Cu3Mn3BiSb2 (P3m1)

Cu3Mn3BiSb2 was built from Cu3Mn3AsSb2 (P3m1; itself made from CuMnSb by substitution) by replacing As by Bi.

Method
We optimised the atoms and lattice with plane-wave PBEsol in VASP, keeping the symmetry. For comparison we relaxed it with the machine-learned potential SevenNet-0.

Computing times, on virtual CPUs of a shared server
Method | k-points | One run
PBEsol (VASP) | 9×9×3 | 3.1 min on 6 CPUs
SevenNet-0 | n/a | under 1 s on 1 CPU
One run is the wall time to compute the 9-atom cell from scratch, at fixed geometry with those k-points, plus any analysis of its bands, orbitals and charges, which differs between methods.

The density of states is a broadened average over interpolated bands, and can be 20% or more from the value at the Fermi level itself. The formation energy's elemental references include antiferromagnetic fcc Mn. The spins were started parallel, and another order may lie lower. The k-mesh alone can make changes of about 3% in the density of states, so its trend here is hardly resolved.

Structure
{"space_group": "P3m1 (No. 156)", "abc_angstrom": [4.27, 4.27, 10.464], "angles": [90, 90, 120], "sites": [["Mn", "1b", 0.3333, 0.6667, 0.1632], ["Mn", "1a", 0, 0, 0.4942], ["Mn", "1c", 0.6667, 0.3333, 0.8408], ["Cu", "1c", 0.6667, 0.3333, 0.0857], ["Cu", "1b", 0.3333, 0.6667, 0.409], ["Cu", "1a", 0, 0, 0.7565], ["Bi", "1b", 0.3333, 0.6667, 0.665], ["Sb", "1a", 0, 0, 0.0028], ["Sb", "1c", 0.6667, 0.3333, 0.3326]]}

Properties
Formation energy (eV/atom): PBEsol gives 0.219, SevenNet-0 gives 0.119
Spin moment per atom (μB): PBEsol gives 1.44
Volume per atom (Å³): PBEsol gives 18.36, SevenNet-0 gives 19.58
Bulk modulus (GPa): SevenNet-0 gives 73
Density of states at E_F (states/eV per atom): PBEsol gives 0.52

It has no band gap in PBEsol, and the states at the Fermi level are mainly Mn d.

Stability
At 0 K, SevenNet-0 finds no imaginary vibration in a supercell of 36 atoms. In PBEsol it is unstable against its elements.